Relaxed structures from a DFT study of interstitial Ni in BeO (P63mc)

They can include metastable forms and reference structures, such as a clean host or a free molecule. Learned potentials proposed many of the starting structures, and made any amorphous part.

A periodic cell (Be52NiO52, charge +2, net moment 2 μB), relaxed in r2SCAN with forces of up to 0.29 eV/Å left:
105
Lattice="6.7271 6.991 0 -2.6908 9.3213 0 4.0363 2.3303 8.741" pbc="T T T"
Be 1.352 3.875 0.004
Be 2.651 6.209 -0.001
Be 4.016 8.572 0.012
Be 0.028 10.88 0.016
Be 2.694 10.871 0.002
Be 5.37 10.878 0.004
Be 1.316 13.154 0.005
Be 4.029 13.16 0.018
Ni 6.727 7.217 0.639
O 1.342 3.88 1.648
O 0 6.216 1.642
O 2.69 6.213 1.647
O 5.37 6.222 1.642
O 1.347 8.543 1.643
O -1.337 8.552 1.64
O 5.389 10.876 1.643
O 4.031 3.882 1.658
O 4.038 8.549 1.655
O 0.001 10.873 1.665
O 2.693 10.875 1.653
O 4.031 13.198 1.656
O 6.73 8.557 1.914
Be 2.683 3.114 2.193
Be 1.341 5.434 2.183
Be 3.992 5.421 2.199
Be 0.044 7.745 2.201
Be 2.684 7.768 2.188
Be 1.361 10.092 2.189
Be 4.042 10.112 2.189
Be 6.726 10.131 2.213
Be 2.683 12.416 2.19
Be 5.392 12.419 2.188
Be 4.037 14.684 2.245
Be 5.308 7.85 2.338
Be -1.273 10.17 2.343
O 1.344 5.442 3.825
O 4.036 5.432 3.847
O -0.001 7.765 3.83
O 2.686 7.774 3.829
O 1.348 10.094 3.836
O 4.041 10.098 3.836
O 5.381 12.431 3.829
O 4.039 14.758 3.837
O 2.698 3.108 3.862
O 5.352 7.763 3.904
O 8.099 7.757 3.913
O 6.728 10.121 3.864
O 2.683 12.431 3.856
Be 4.036 3.889 4.334
Be 2.669 6.23 4.347
Be 2.697 10.856 4.343
Be 1.331 3.902 4.361
Be 5.389 6.215 4.377
Be 1.342 8.54 4.365
Be 4.012 8.55 4.395
Be 6.721 8.564 4.386
Be 0.021 10.866 4.383
Be 5.385 10.883 4.372
Be 4.053 13.199 4.359
Be 6.726 13.201 4.367
Be 5.393 15.518 4.393
O 2.669 6.242 5.992
O 5.403 6.224 6.006
O 1.336 8.549 6.023
O 4.028 8.535 6.027
O 9.415 8.525 6.029
O 6.724 8.554 6.028
O 2.701 10.848 6.007
O 5.384 10.879 6.02
O 8.062 10.887 6.009
O 4.055 13.2 6.002
O 6.728 13.206 6.019
O 5.379 15.512 6.026
O 4.038 3.894 6.125
Be 2.594 3.058 6.447
Be 2.789 12.368 6.439
Be 4.03 5.607 6.463
Be 8.033 7.732 6.513
Be 1.348 10.082 6.511
Be 4.076 10.069 6.515
Be 8.062 12.442 6.548
Be 2.673 7.786 6.556
Be 5.389 7.779 6.553
Be 6.72 10.103 6.552
Be 5.403 12.425 6.554
Be 4.043 14.747 6.553
Be 6.725 14.749 6.558
Be 4.039 4.011 7.81
O 4.031 5.499 8.124
O 9.384 10.089 8.131
O 2.729 12.409 8.128
O 6.712 5.405 8.206
O 5.381 7.745 8.203
O 7.994 7.703 8.173
O 2.68 7.774 8.21
O 4.119 10.042 8.172
O 6.751 10.092 8.209
O 5.384 12.422 8.212
O 8.077 12.429 8.202
O 6.721 14.758 8.216
O 8.072 17.11 8.213
Be 9.242 8.393 8.639
Be 2.866 10.719 8.644
Be 4.055 8.493 8.74
Be 5.428 10.872 8.74

A periodic cell (Be52NiO52), relaxed in r2SCAN with forces of up to 0.19 eV/Å left:
105
Lattice="6.7271 6.991 0 -2.6908 9.3213 0 4.0363 2.3303 8.741" pbc="T T T"
O 4.965 6.402 1.532
O -0.931 8.729 1.539
O 1.347 3.914 1.642
O 4.041 3.917 1.644
O -0.028 6.221 1.643
O 2.594 6.225 1.64
O 1.428 8.552 1.64
O 4.008 8.634 1.64
O 6.746 8.639 1.609
O 2.676 10.875 1.642
O 5.396 10.869 1.642
O 0.06 10.97 1.644
Ni 4.036 15.829 1.565
O 4.027 13.028 1.667
Be 2.7 3.157 2.177
Be 1.31 5.451 2.176
Be 3.927 5.46 2.175
Be 0.103 7.774 2.175
Be 2.709 7.78 2.171
Be 5.278 7.865 2.214
Be 1.359 10.097 2.17
Be 4.025 10.134 2.178
Be 6.741 10.126 2.171
Be -1.222 10.195 2.212
Be 2.634 12.37 2.187
Be 5.415 12.366 2.186
Be 4.025 14.29 2.485
O 2.69 3.123 3.83
O 1.335 5.442 3.831
O 4.025 5.441 3.826
O 0.006 7.76 3.825
O 2.7 7.769 3.828
O 5.372 7.78 3.84
O 8.089 7.778 3.841
O 1.343 10.094 3.828
O 4.037 10.107 3.833
O 6.733 10.101 3.823
O 2.681 12.415 3.845
O 5.386 12.411 3.844
O 4.033 14.656 3.968
Be 1.342 3.893 4.364
Be 4.029 3.893 4.367
Be 2.681 6.222 4.365
Be 5.364 6.217 4.372
Be 1.349 8.54 4.36
Be 6.73 8.55 4.356
Be 4.028 8.551 4.374
Be 0.01 10.889 4.372
Be 2.684 10.86 4.369
Be 5.392 10.859 4.372
Be 6.728 13.205 4.375
Be 5.399 15.533 4.369
Be 4.038 13.117 4.47
O 4.04 3.896 6.002
O 2.688 6.221 6.009
O 5.381 6.221 6.013
O 1.343 8.542 6
O 4.03 8.545 6.008
O 6.722 8.55 6
O 9.42 8.555 6.007
O 2.693 10.875 6.009
O 5.392 10.875 6.011
O 8.07 10.886 6.004
O 6.722 13.208 6.019
O 5.386 15.535 6.009
O 4.042 13.176 6.059
Be 2.69 3.126 6.53
Be 4.036 5.45 6.542
Be 2.686 7.773 6.546
Be 5.378 7.774 6.542
Be 8.063 7.769 6.524
Be 1.345 10.093 6.538
Be 4.049 10.093 6.531
Be 6.736 10.098 6.545
Be 8.072 12.437 6.546
Be 4.038 14.76 6.549
Be 2.681 12.43 6.554
Be 5.393 12.418 6.573
Be 6.727 14.763 6.55
O 8.032 7.76 8.149
O 4.036 5.468 8.179
O 6.728 5.453 8.193
O 2.687 7.776 8.195
O 5.368 7.774 8.185
O 4.077 10.086 8.155
O 6.744 10.1 8.191
O 9.412 10.141 8.156
O 5.388 12.429 8.209
O 8.072 12.449 8.19
O 2.7 12.463 8.171
O 6.718 14.764 8.2
O 8.07 17.069 8.16
Be 4.04 3.919 8.704
Be 5.381 6.23 8.725
Be 6.704 8.549 8.729
Be 4.031 8.551 8.722
Be 9.331 8.578 8.662
Be 2.778 10.902 8.671
Be 5.406 10.875 8.736
Be 8.073 10.901 8.728
Be 4.046 13.229 8.732
Be 6.727 13.212 8.733
Be 9.418 13.216 8.727
Be 8.067 15.539 8.728
Be 5.377 15.552 8.723

A periodic cell (Be52NiO52, charge -1, net moment 1 μB), relaxed in r2SCAN with forces of up to 0.22 eV/Å left:
105
Lattice="6.7271 6.991 0 -2.6908 9.3213 0 4.0363 2.3303 8.741" pbc="T T T"
Be 2.693 6.216 0.024
Be 1.373 8.542 0.006
Be 2.69 10.897 0.008
Be 4.042 13.211 0.001
O 4.907 6.535 1.423
O 1.337 3.91 1.639
O 3.972 3.87 1.583
O -0.005 6.216 1.643
O 1.416 8.553 1.645
O -0.977 8.69 1.555
O 3.992 8.688 1.648
O 6.738 8.651 1.609
O 0.034 10.943 1.642
O 5.403 10.873 1.642
O 4.088 13.004 1.63
Ni 3.984 15.759 1.579
O 2.61 6.219 1.654
O 2.664 10.905 1.651
Be 2.679 3.143 2.161
Be 4.154 5.394 2.205
Be 1.343 5.453 2.175
Be 0.085 7.764 2.179
Be 2.717 7.768 2.164
Be 5.288 7.9 2.184
Be 1.357 10.106 2.168
Be 6.737 10.135 2.168
Be -1.26 10.16 2.199
Be 4.015 10.173 2.185
Be 5.425 12.39 2.186
Be 2.632 12.459 2.181
Be 3.698 14.22 2.538
O 2.693 3.12 3.826
O 1.336 5.439 3.836
O 0.022 7.757 3.83
O 2.7 7.774 3.829
O 5.374 7.782 3.828
O 8.088 7.771 3.838
O 1.344 10.094 3.83
O 4.042 10.108 3.845
O 6.736 10.096 3.824
O 3.996 5.451 3.878
O 2.686 12.397 3.878
O 5.399 12.405 3.854
O 4.082 14.656 4.013
Be 5.383 6.196 4.347
Be 6.73 8.541 4.349
Be 1.345 3.893 4.358
Be 4.04 3.899 4.369
Be 2.678 6.225 4.365
Be 1.355 8.54 4.356
Be 4.034 8.545 4.367
Be 0.009 10.886 4.362
Be 2.688 10.858 4.375
Be 5.398 10.861 4.372
Be 6.732 13.202 4.373
Be 5.404 15.514 4.361
Be 4.057 13.12 4.474
O 4.048 3.897 6.007
O 2.681 6.226 6.018
O 5.385 6.226 6.017
O 1.35 8.541 5.999
O 4.038 8.546 6.008
O 6.725 8.552 5.995
O 9.423 8.559 6.001
O 2.697 10.865 6.017
O 5.397 10.871 6.017
O 8.07 10.891 5.998
O 6.722 13.207 6.022
O 5.4 15.537 6.014
O 4.051 13.167 6.069
Be 2.695 3.138 6.516
Be 4.039 5.457 6.537
Be 2.693 7.774 6.549
Be 5.386 7.771 6.546
Be 8.065 7.766 6.517
Be 1.348 10.091 6.535
Be 4.053 10.091 6.543
Be 4.039 14.759 6.535
Be 6.742 10.095 6.551
Be 2.687 12.424 6.555
Be 5.398 12.415 6.582
Be 8.072 12.443 6.553
Be 6.734 14.764 6.553
O 8.036 7.755 8.129
O 9.419 10.17 8.122
O 8.074 17.068 8.146
O 6.717 5.442 8.175
O 4.04 5.469 8.177
O 2.703 7.778 8.188
O 5.384 7.775 8.189
O 4.079 10.088 8.166
O 6.752 10.103 8.195
O 5.391 12.428 8.217
O 2.697 12.455 8.173
O 8.07 12.46 8.196
O 6.722 14.767 8.192
Be 9.328 8.608 8.636
Be 4.039 3.916 8.707
Be 5.382 6.231 8.724
Be 4.045 8.549 8.731
Be 2.76 10.895 8.693
Be 8.077 10.909 8.74
Be 4.04 13.222 8.732
Be 9.424 13.222 8.73
Be 5.364 15.546 8.704

A periodic cell (Be52NiO52, charge +1, net moment 1 μB), relaxed in r2SCAN with forces of up to 0.15 eV/Å left:
105
Lattice="6.7271 6.991 0 -2.6908 9.3213 0 4.0363 2.3303 8.741" pbc="T T T"
Be 1.351 3.876 0.005
Be 4.023 8.555 0.002
Be 2.695 10.862 0.003
Be 5.381 10.868 0.004
Ni 6.744 7.442 0.659
O -0.003 6.215 1.643
O 2.691 6.212 1.648
O 1.343 8.541 1.643
O -1.35 8.558 1.641
O 5.387 10.882 1.647
O 4.028 13.198 1.648
O 1.339 3.889 1.653
O 4.025 3.873 1.653
O 5.359 6.19 1.658
O 4.04 8.544 1.652
O -0.008 10.874 1.657
O 2.691 10.87 1.653
O 6.716 8.622 2.09
Be 2.679 3.111 2.187
Be 1.344 5.441 2.178
Be 4.011 5.421 2.19
Be 0.014 7.761 2.183
Be 2.687 7.768 2.179
Be 1.35 10.091 2.179
Be 4.046 10.104 2.183
Be 2.682 12.419 2.18
Be 5.381 12.427 2.178
Be 4.027 14.72 2.208
Be 5.322 7.832 2.336
Be -1.295 10.18 2.35
Be 6.721 10.156 2.26
O 1.345 5.447 3.823
O -0.003 7.76 3.824
O 2.684 7.77 3.823
O 1.35 10.088 3.825
O 4.045 10.093 3.831
O 2.683 12.428 3.847
O 5.379 12.435 3.823
O 4.036 14.76 3.831
O 2.692 3.106 3.858
O 4.029 5.424 3.851
O 5.333 7.748 3.925
O 8.113 7.747 3.932
O 6.724 10.165 3.916
Be 4.033 3.883 4.341
Be 2.672 6.227 4.345
Be 2.697 10.85 4.335
Be 4.052 13.207 4.346
Be 1.336 3.911 4.377
Be 5.385 6.207 4.375
Be 1.339 8.531 4.356
Be 4.01 8.545 4.398
Be 6.721 8.567 4.362
Be 0.024 10.862 4.385
Be 5.375 10.893 4.389
Be 6.725 13.202 4.362
Be 5.391 15.515 4.391
O 2.675 6.234 5.99
O 5.405 6.221 6.008
O 1.335 8.527 6.002
O 4.028 8.533 6.035
O 9.422 8.52 6.018
O 6.728 8.551 6.03
O 2.697 10.833 5.981
O 5.372 10.878 6.034
O 8.063 10.886 6.015
O 4.063 13.204 5.984
O 6.73 13.195 6.016
O 5.382 15.511 6.03
O 4.041 3.891 6.109
Be 2.797 12.356 6.426
Be 2.601 3.052 6.463
Be 4.035 5.587 6.463
Be 8.05 7.74 6.532
Be 1.346 10.059 6.516
Be 4.056 10.071 6.535
Be 2.675 7.775 6.554
Be 5.395 7.778 6.555
Be 6.717 10.098 6.555
Be 5.399 12.423 6.556
Be 8.068 12.433 6.551
Be 4.044 14.747 6.552
Be 6.725 14.74 6.554
Be 4.068 3.99 7.836
O 4.04 5.497 8.116
O 9.367 10.089 8.102
O 2.777 12.385 8.052
O 6.716 5.409 8.204
O 8.039 7.723 8.19
O 2.688 7.751 8.203
O 5.387 7.752 8.208
O 4.072 10.052 8.184
O 6.735 10.092 8.21
O 5.394 12.418 8.209
O 8.081 12.424 8.202
O 6.722 14.735 8.207
O 8.074 17.016 8.159
Be 9.355 8.412 8.68
Be 4.046 8.508 8.738
Be 6.714 8.538 8.739
Be 2.756 10.741 8.652
Be 5.397 10.865 8.737
Be 4.056 13.194 8.738
Be 5.368 15.495 8.74
Be 8.069 15.486 8.737

A periodic cell (Be52NiO52, charge +3, net moment 3 μB), relaxed in r2SCAN with forces of up to 0.12 eV/Å left:
105
Lattice="6.7271 6.991 0 -2.6908 9.3213 0 4.0363 2.3303 8.741" pbc="T T T"
Be 1.369 3.925 0.016
Be 0.001 6.206 0.012
Be 2.683 6.226 0.012
Be 1.358 8.55 0.017
Be 4.004 8.565 0.04
Be 0.038 10.88 0.047
Be 2.688 10.869 0.019
Be 5.359 10.914 0.015
Be 1.343 13.187 0.018
Be 4.027 13.154 0.026
Ni 4.036 16.121 0.725
O 1.348 3.889 1.662
O 4.036 3.889 1.667
O -0.001 6.221 1.652
O 2.7 6.217 1.651
O 1.337 8.545 1.664
O 6.73 8.536 1.655
O 4.032 8.555 1.674
O 0.006 10.875 1.692
O 2.686 10.873 1.677
O 5.383 10.879 1.662
O 4.032 13.201 1.674
O 5.391 6.231 1.848
O -1.359 8.559 1.861
Be 2.692 3.125 2.202
Be 1.347 5.447 2.197
Be 3.989 5.416 2.212
Be 0.04 7.734 2.212
Be 2.682 7.761 2.199
Be 1.359 10.09 2.207
Be 4.034 10.117 2.204
Be 6.731 10.169 2.213
Be 2.676 12.414 2.199
Be 5.399 12.424 2.203
Be 5.288 7.834 2.32
Be -1.258 10.157 2.334
Be 4.037 14.607 2.374
O 1.343 5.442 3.841
O 2.689 7.769 3.837
O 6.732 10.103 3.834
O 5.382 12.432 3.847
O 2.696 3.109 3.867
O 4.032 5.444 3.854
O 0.001 7.762 3.853
O 5.377 7.79 3.889
O 8.082 7.793 3.921
O 1.344 10.11 3.903
O 4.033 10.104 3.865
O 2.694 12.424 3.868
O 4.032 14.744 3.925
Be 2.71 10.879 4.333
Be 1.34 3.905 4.366
Be 4.039 3.906 4.352
Be 2.678 6.22 4.375
Be 5.366 6.225 4.413
Be 1.346 8.512 4.357
Be 4.013 8.543 4.389
Be 6.709 8.577 4.402
Be 0.001 10.901 4.376
Be 5.397 10.886 4.365
Be 4.052 13.171 4.413
Be 6.73 13.198 4.387
Be 5.399 15.52 4.403
O 4.041 3.922 6.015
O 2.68 6.224 6.026
O 5.388 6.222 6.044
O 1.337 8.513 6.006
O 4.03 8.523 6.02
O 6.696 8.561 6.028
O 5.42 10.88 6.01
O 8.078 10.89 6.026
O 4.04 13.196 6.049
O 6.723 13.199 6.039
O 5.373 15.507 6.032
O 9.399 8.551 6.144
O 2.714 10.873 6.14
Be 1.347 10.013 6.371
Be 2.695 3.22 6.464
Be 4.029 5.505 6.533
Be 7.92 7.685 6.491
Be 4.191 10.02 6.484
Be 2.685 12.524 6.468
Be 2.687 7.753 6.566
Be 5.368 7.762 6.578
Be 6.748 10.112 6.573
Be 5.4 12.423 6.576
Be 8.066 12.447 6.57
Be 4.029 14.747 6.581
Be 6.717 14.728 6.572
Be 9.309 8.492 7.873
Be 2.801 10.817 7.874
O 8.022 7.734 8.149
O 4.095 10.072 8.146
O 8.07 17.052 8.117
O 6.717 5.417 8.231
O 4.034 5.521 8.19
O 2.678 7.787 8.217
O 5.385 7.78 8.22
O 6.75 10.105 8.222
O 9.46 10.096 8.193
O 2.653 12.419 8.198
O 5.373 12.423 8.228
O 8.08 12.424 8.228
O 6.724 14.754 8.223
Be 4.04 4.095 8.663

A periodic cell (Be52NiO52, charge +1, net moment 1 μB), relaxed in r2SCAN with forces of up to 0.24 eV/Å left:
105
Lattice="6.7271 6.991 0 -2.6908 9.3213 0 4.0363 2.3303 8.741" pbc="T T T"
Be 0.028 1.516 0.025
Be 1.387 3.854 0.003
Be 2.688 10.867 0.016
Be 4.044 13.212 0.012
O 1.368 3.845 1.638
O 0.004 6.221 1.631
O 5.432 6.214 1.596
O -1.318 8.539 1.632
O 1.336 8.579 1.589
O 4.099 8.559 1.615
O 0.01 10.867 1.634
O 1.366 13.154 1.591
O 6.75 8.514 1.663
O 2.706 10.855 1.658
O 5.411 10.879 1.659
O 4.045 13.202 1.658
O 2.694 6.227 1.753
Be 2.723 7.995 2.031
Be 1.234 5.335 2.058
Be 4.18 5.35 2.082
Be 2.718 3.078 2.165
Be 5.415 7.745 2.174
Be 0.009 7.778 2.162
Be -1.323 10.084 2.184
Be 1.343 10.12 2.18
Be 4.081 10.114 2.181
Be 6.734 10.059 2.177
Be 2.724 12.396 2.169
Be 5.384 12.425 2.18
Be 4.081 14.752 2.171
Be 2.423 6.482 3.312
O 4.335 5.253 3.64
O 1.299 5.424 3.741
O 2.68 7.922 3.681
O 2.721 3.085 3.816
O 5.392 7.726 3.823
O 0.039 7.761 3.819
O 8.096 7.755 3.835
O 1.35 10.109 3.829
O 4.081 10.076 3.83
O 6.747 10.067 3.83
O 2.766 12.348 3.817
O 5.412 12.414 3.831
O 4.124 14.738 3.825
Be 4.143 3.752 4.317
Be 5.479 6.178 4.338
Be 1.35 3.82 4.364
Be 4.066 8.53 4.356
Be 6.741 8.514 4.364
Be 1.343 8.581 4.367
Be 2.733 10.832 4.363
Be 0.013 10.861 4.37
Be 5.408 10.859 4.366
Be 4.075 13.18 4.36
Be 6.711 13.212 4.38
Be 5.422 15.53 4.368
Ni 2.996 5.557 4.827
O 4.068 3.879 6.022
O 5.375 6.186 6.018
O 1.368 8.541 6.004
O 4.04 8.517 6.008
O 6.734 8.523 6.019
O 9.43 8.54 6.019
O 2.712 10.858 6.009
O 5.402 10.86 6.017
O 8.079 10.874 6.022
O 4.056 13.191 6.007
O 6.746 13.191 6.013
O 5.406 15.526 6.018
Be 2.709 3.098 6.549
O 2.659 6.233 6.451
Be 5.385 7.748 6.543
Be 8.087 7.755 6.548
Be 1.365 10.092 6.544
Be 4.052 10.082 6.536
Be 6.736 10.077 6.545
Be 5.395 12.42 6.543
Be 4.063 14.738 6.538
Be 6.757 14.748 6.549
Be 2.691 7.798 6.625
Be 2.726 12.405 6.551
Be 4.1 5.42 6.733
Be 8.034 12.423 6.668
O 6.745 5.419 8.181
O 5.397 7.753 8.223
O 8.08 7.764 8.216
O 4.056 10.091 8.182
O 6.746 10.078 8.216
O 9.442 10.094 8.186
O 2.711 12.41 8.197
O 5.391 12.428 8.186
O 6.753 14.746 8.192
O 8.088 17.083 8.186
O 4.089 5.401 8.302
O 2.702 7.808 8.268
O 8.041 12.401 8.284
Be 6.737 8.537 8.692
Be 9.454 8.544 8.705
Be 4.039 8.558 8.729
Be 2.708 10.861 8.72
Be 5.379 10.885 8.69
Be 8.111 10.867 8.725
Be 4.048 13.19 8.725
Be 9.425 13.21 8.739
Be 5.403 15.503 8.699

A periodic cell (Be52NiO52), relaxed in r2SCAN with forces of up to 0.20 eV/Å left:
105
Lattice="6.7271 6.991 0 -2.6908 9.3213 0 4.0363 2.3303 8.741" pbc="T T T"
Be 0.021 1.566 0.026
Be 1.354 3.884 0.001
Be -0.016 6.192 0.002
Be -1.318 8.532 0.028
Be 4.038 8.528 0.008
Be 0.001 10.851 0.01
Be 5.371 10.861 0.001
Be 4.026 13.192 0.016
Be 2.657 6.2 0.072
Be 1.333 13.154 0.081
Be 5.425 6.254 0.163
O 1.346 3.878 1.646
O -0.016 6.186 1.65
O 1.346 8.521 1.639
O 2.696 10.848 1.646
O 5.372 10.859 1.649
O 2.638 6.22 1.729
O 5.406 6.218 1.741
O -1.337 8.534 1.698
O 4.024 8.527 1.658
O 6.742 8.539 1.698
O -0.018 10.842 1.679
O 1.346 13.132 1.727
O 4.022 13.175 1.666
Be 2.68 3.092 2.193
Be 1.326 5.423 2.213
Be 4.012 5.408 2.181
Be 0.02 7.732 2.168
Be 2.679 7.756 2.212
Be 5.36 7.764 2.197
Be -1.353 10.076 2.201
Be 1.36 10.065 2.164
Be 4.032 10.076 2.187
Be 6.726 10.114 2.168
Be 2.684 12.385 2.216
Be 5.369 12.409 2.19
Be 4.029 14.718 2.194
O 2.672 3.117 3.805
O 4.017 5.414 3.848
O 0.019 7.718 3.806
O 5.326 7.747 3.813
O 1.375 10.051 3.786
O 4.045 10.075 3.841
O 6.71 10.123 3.805
O 5.37 12.414 3.846
O 3.997 14.696 3.814
O 1.332 5.408 3.857
O 2.677 7.748 3.855
O 2.681 12.389 3.863
O 8.039 7.732 3.98
Be 6.566 8.625 4.265
Be 0.099 10.908 4.299
Be 5.376 15.34 4.269
Be 1.345 3.866 4.379
Be 4.032 3.872 4.388
Be 2.678 6.191 4.381
Be 5.349 6.183 4.358
Be 1.343 8.52 4.368
Be 3.997 8.527 4.387
Be 2.704 10.844 4.383
Be 5.369 10.877 4.387
Be 4.014 13.156 4.393
Be 6.73 13.166 4.389
Be 7.687 7.558 5.676
O 0.372 11.054 5.807
O 6.515 8.564 5.872
O 5.293 15.338 5.875
O 4.078 3.927 6.043
O 2.683 6.193 6.033
O 5.372 6.206 6.02
O 1.34 8.521 6.012
O 3.983 8.523 6.034
O 2.775 10.847 6.035
O 8.081 10.847 6.022
O 5.403 10.862 6.031
O 4.022 13.153 6.037
O 6.728 13.179 6.031
Be 1.445 10.077 6.538
Be 2.734 3.13 6.559
Be 4.035 5.437 6.572
Be 2.663 7.739 6.563
Be 5.308 7.752 6.561
Be 6.75 10.049 6.559
Be 4.071 10.078 6.571
Be 2.697 12.399 6.572
Be 5.385 12.403 6.566
Be 8.067 12.406 6.561
Be 3.993 14.686 6.565
Be 6.7 14.766 6.553
Ni 8.776 8.022 7.059
O 4.044 5.441 8.227
O 6.723 5.408 8.214
O 2.672 7.749 8.212
O 5.369 7.761 8.205
O 4.052 10.078 8.225
O 6.735 10.064 8.212
O 2.696 12.412 8.236
O 5.384 12.41 8.219
O 8.067 12.408 8.209
O 6.715 14.744 8.21
O 9.455 10.133 8.278
O 8.122 17.085 8.272
O 8.009 7.713 8.627
Be 5.396 10.852 8.737
Be 6.73 13.191 8.738

A periodic cell (Be52NiO52, charge -2), relaxed in r2SCAN with forces of up to 0.24 eV/Å left:
105
Lattice="6.7271 6.991 0 -2.6908 9.3213 0 4.0363 2.3303 8.741" pbc="T T T"
Be 1.34 8.52 0.025
Be 4.051 8.513 0.016
Be 0.001 10.886 0.011
Be 5.382 10.867 0.01
Be 4.1 13.18 0.024
Be 2.733 10.76 0.143
O 4.047 3.874 1.639
O 0.006 6.21 1.637
O 2.694 6.21 1.639
O 5.375 6.221 1.623
O -1.347 8.561 1.639
O 6.718 8.564 1.626
O 0.009 10.879 1.65
O 1.325 3.898 1.656
O 1.347 8.52 1.669
O 4.048 8.533 1.663
O 2.704 10.815 1.735
O 5.374 10.878 1.664
O 4.073 13.216 1.671
Be -1.346 10.135 2.149
Be 2.701 3.128 2.154
Be 1.349 5.441 2.185
Be 4.04 5.412 2.159
Be -0.007 7.756 2.181
Be 2.702 7.751 2.187
Be 5.393 7.764 2.188
Be 1.334 10.084 2.201
Be 4.054 10.082 2.233
Be 6.725 10.114 2.195
Be 2.691 12.429 2.158
Be 5.391 12.437 2.202
Be 4.02 14.76 2.16
O 8.058 7.853 3.746
O 2.691 3.136 3.809
O 1.354 5.443 3.819
O 4.016 5.442 3.8
O -0.008 7.738 3.782
O 2.72 7.763 3.81
O 5.391 7.792 3.819
O 1.346 10.126 3.815
O 6.717 10.142 3.837
O 2.675 12.436 3.811
O 5.377 12.446 3.836
O 3.975 14.75 3.755
O 4.04 10.109 3.862
Be 1.379 8.572 4.347
Be 5.241 15.619 4.276
Be 1.353 3.898 4.372
Be 4.03 3.908 4.354
Be 2.692 6.22 4.371
Be 5.355 6.231 4.422
Be 4.05 8.552 4.394
Be 6.715 8.584 4.378
Be -0.009 10.897 4.353
Be 2.684 10.902 4.376
Be 5.373 10.913 4.405
Be 4.007 13.231 4.351
Be 6.736 13.213 4.398
O 7.483 6.562 5.755
O 1.661 8.681 5.947
Ni 6.599 15.707 5.944
O 4.017 3.921 6.012
O 2.652 6.221 6.022
O 5.159 6.316 5.974
O 4.072 8.604 6.024
O 6.659 8.71 6.02
O 9.416 8.661 5.991
O 5.348 10.928 6.042
O 8.093 10.866 6.026
O 2.699 10.95 6.024
O 6.813 12.995 6.014
O 3.963 13.207 5.958
Be 2.7 3.145 6.548
Be 4.024 5.476 6.542
Be 5.376 7.771 6.525
Be 7.954 7.884 6.542
Be 2.677 12.489 6.536
Be 2.757 7.771 6.55
Be 1.386 10.148 6.567
Be 4.034 10.136 6.552
Be 6.692 10.182 6.566
Be 8.121 12.38 6.568
Be 5.334 12.537 6.584
Be 4.535 14.606 6.681
Be 6.43 14.198 6.995
O 4.01 5.439 8.213
O 2.737 7.752 8.209
O 5.388 7.779 8.205
O 8.062 7.771 8.19
O 4.031 10.096 8.219
O 6.729 10.102 8.229
O 9.425 10.089 8.206
O 2.687 12.433 8.204
O 8.098 12.372 8.241
O 8.086 17.084 8.22
O 6.635 5.43 8.278
O 5.388 12.378 8.299
O 6.898 14.604 8.452
Be 5.424 15.431 8.551
Be 4.035 3.896 8.726
Be 5.359 6.222 8.723
Be 4.052 8.536 8.73
Be 6.729 8.526 8.735
Be 9.41 8.523 8.718
Be 2.693 10.887 8.738

A periodic cell (Be52NiO52, charge -2), relaxed in r2SCAN with forces of up to 0.26 eV/Å left:
105
Lattice="6.7271 6.991 0 -2.6908 9.3213 0 4.0363 2.3303 8.741" pbc="T T T"
Be -1.369 8.549 0.04
Be 1.35 8.533 0.046
Be 4.067 8.554 0.026
Be -0.001 10.848 0.019
Be 5.396 10.869 0.006
Be 1.336 13.174 0
Be 4.032 13.177 0.007
Be -0.027 6.23 0.085
Be 2.713 6.234 0.069
O 4.033 3.849 1.642
O 5.396 6.144 1.591
O 4.052 8.546 1.635
O 6.73 8.517 1.621
O 2.666 10.87 1.618
O 5.386 10.86 1.635
O 4.033 13.158 1.646
O 1.377 3.861 1.653
O -0.038 6.219 1.731
O 2.736 6.234 1.708
O -1.353 8.531 1.661
O 1.349 8.532 1.684
O -0.009 10.84 1.666
Be 5.391 7.7 2.115
Be 4.02 10.108 2.148
Be 6.758 10.093 2.141
Be 2.689 3.078 2.192
Be 1.356 5.435 2.176
Be 4.037 5.402 2.171
Be -0.005 7.755 2.233
Be 2.721 7.772 2.241
Be -1.368 10.081 2.223
Be 1.338 10.084 2.205
Be 2.683 12.411 2.188
Be 4.051 14.706 2.169
Be 5.38 12.386 2.256
O 5.384 7.558 3.654
O 6.835 10.137 3.719
O 3.929 10.154 3.72
O 2.701 3.071 3.841
O 1.364 5.44 3.835
O 3.996 5.37 3.779
O 8.062 7.731 3.831
O 2.704 7.764 3.849
O 1.32 10.084 3.845
O 2.675 12.42 3.832
O 4.09 14.673 3.773
O 0.014 7.753 3.86
O 5.389 12.39 3.865
Be 5.394 6.091 4.241
Be 1.37 3.888 4.341
Be 4.026 3.864 4.375
Be 2.712 6.231 4.354
Be 1.374 8.523 4.391
Be 4.261 8.645 4.363
Be 6.489 8.64 4.361
Be 5.386 10.465 4.405
Be -0.051 10.838 4.384
Be 2.661 10.873 4.351
Be 4.07 13.14 4.375
Be 6.714 13.16 4.363
Be 5.369 15.524 4.359
O 5.395 5.832 5.766
Be 5.379 9.055 5.85
O 4.003 3.841 6.025
O 2.701 6.231 6.015
O 1.305 8.527 6.043
O 9.433 8.518 6.038
O 2.636 10.929 6.024
O 8.128 10.942 6.025
O 4.077 13.11 6.034
O 6.726 13.174 6.036
O 5.377 15.506 6.013
O 3.806 8.744 6.067
O 6.955 8.736 6.055
O 5.389 10.789 6.154
Be 4.056 5.449 6.545
Be 1.328 10.081 6.548
Be 8.107 12.465 6.548
Be 4.024 14.736 6.54
Be 6.709 14.741 6.543
Be 2.705 3.083 6.55
Be 8.049 7.743 6.57
Be 2.701 7.773 6.582
Be 5.392 12.391 6.574
Be 2.673 12.453 6.551
Be 3.868 10.19 6.677
Be 6.899 10.184 6.666
Ni 5.387 7.286 6.824
O 4.012 5.387 8.236
O 6.754 5.371 8.235
O 8.069 7.738 8.227
O 2.683 7.761 8.241
O 9.414 10.064 8.209
O 2.688 12.41 8.213
O 5.386 12.4 8.23
O 8.078 12.43 8.206
O 6.726 14.741 8.201
O 8.08 17.066 8.205
O 4.004 10.124 8.278
O 6.765 10.127 8.266
O 5.377 7.873 8.553
Be 4.038 3.862 8.737
Be 5.395 6.222 8.726
Be 9.413 8.497 8.721
Be 6.718 13.196 8.732
